Cubic TiFeCoIn from first principles

This crystal was modelled from TiFeCoAl (F-43m) by replacing Al by In.

Method
The geometry is from PBEsol (VASP, 450 eV cutoff) under symmetry constraints. Values from the machine-learned potential MACE-MPA-0 and r2SCAN (VASP) follow a separate relaxation.

Computing times, on virtual CPUs of a shared Intel Xeon server
Method | k-points | One run
PBEsol (VASP) | 11×11×11 | 33 s on 1 CPU
r2SCAN (VASP) | 11×11×11 | 3.1 min on 1 CPU
MACE-MPA-0 | n/a | under 1 s on 1 CPU
One run is the wall time to compute the 4-atom cell from scratch, at fixed geometry with those k-points, plus any analysis of its bands, orbitals and charges, which differs between methods.

The properties listed below are for a state with no moment on Co or Fe. The Fermi velocity is from interpolated bands, which at times puts it 10 to 20% too low. The density of states is a broadened average over interpolated bands, and can be 20% or more from the value at the Fermi level itself.

Structure
The crystal is cubic (F-43m). Its primitive cell in JSON:
{"lattice_angstrom": [[0.0, 2.9851, 2.9851], [2.9851, 0.0, 2.9851], [2.9851, 2.9851, 0.0]], "species": ["In", "Ti", "Fe", "Co"], "fractional": [[0.0, 0.0, 0.0], [0.5, 0.5, 0.5], [0.25, 0.25, 0.25], [0.75, 0.75, 0.75]]}

Stability
At 0 K, PBEsol finds no imaginary vibration at the zone centre.

Properties
Formation energy (eV/atom): PBEsol gives −0.228, MACE-MPA-0 gives −0.141
Volume per atom (Å³): PBEsol gives 13.30, MACE-MPA-0 gives 14.23, r2SCAN gives 13.58
Bulk modulus (GPa): PBEsol gives 190, MACE-MPA-0 gives 136, r2SCAN gives 187
Density of states at E_F (states/eV per atom): PBEsol gives 0.31, r2SCAN gives 0.25
Shear modulus (GPa): PBEsol gives 94, MACE-MPA-0 gives 64, r2SCAN gives 105
Debye temperature from elasticity (K): PBEsol gives 463, MACE-MPA-0 gives 385, r2SCAN gives 488
Highest phonon at Γ (cm⁻¹): PBEsol gives 250, MACE-MPA-0 gives 222, r2SCAN gives 258
Mean Fermi velocity (10⁵ m/s): PBEsol gives 2.2, r2SCAN gives 1.8

It has no band gap in PBEsol, and the states at the Fermi level are mainly Fe d and Co d.